Cubic Sc4Sb3As from first principles

Sc4Sb3As was built from ScSb (Fm-3m) by replacing 25% of the Sb by As in an ordered pattern.

Method
The geometry is from PBEsol (VASP, 450 eV cutoff) under symmetry constraints. Values from the machine-learned potential PET-OMAD-S and LDA (GPAW) follow a separate relaxation.

Computing times, on virtual CPUs of a shared Intel Xeon server
Method | k-points | One run
PBEsol (VASP) | 7×7×7 | not given
LDA (GPAW) | 7×7×7 | 3.9 min on 4 CPUs
PET-OMAD-S | n/a | under 1 s on 1 CPU
One run is the wall time to compute the 8-atom cell from scratch, at fixed geometry with those k-points, plus any analysis of its bands, orbitals and charges, which differs between methods.

The thermal expansion is from quasi-harmonic theory to first order, for the perfect crystal. Against 85 measured crystals, PBEsol's mean coefficient was typically 8% off in insulators and 12% in metals, mostly too low, and one time in ten a quarter off or more. The phonons were computed in supercells, with k-meshes of their own. The learned potential's expansion is only a rough guide: typically 10% off PBEsol's, and at times a third or more. The heat capacity is that of harmonic phonons and any free electrons at the static lattice, with the work of expansion. Against 97 measured crystals, PBEsol's heat capacity was typically 1.5% off, and one time in ten 5% or more. A review of the runs doubts the mean linear thermal expansion coefficient at 300 K from PBEsol (VASP), as the k-mesh, or the interpolation on it, may be too coarse.

Properties
Method | Formation energy (eV/atom) | Volume per atom (Å³) | Mean linear thermal expansion coefficient at 300 K (10⁻⁶/K) | Heat capacity at constant pressure at 300 K (J/(K·mol of atoms))
PBEsol | −1.040 | 23.42 | 11.7 | 24.0
PET-OMAD-S | n/a | 23.36 | 11.0 | 24.0
LDA | −1.095 | 22.58 | n/a | n/a

It has no band gap in PBEsol.

Stability
At 0 K, PBEsol finds no imaginary vibration at the zone centre. Its PBEsol energy of mixing from ScSb and ScAs in the Fm-3m structure is +45 meV/atom.

Structure
Cubic, Pm-3m (No. 221), with a = 5.722 Å
Sc 1a (0, 0, 0), 3c (0, 1/2, 1/2)
As 1b (1/2, 1/2, 1/2)
Sb 3d (0, 0, 1/2)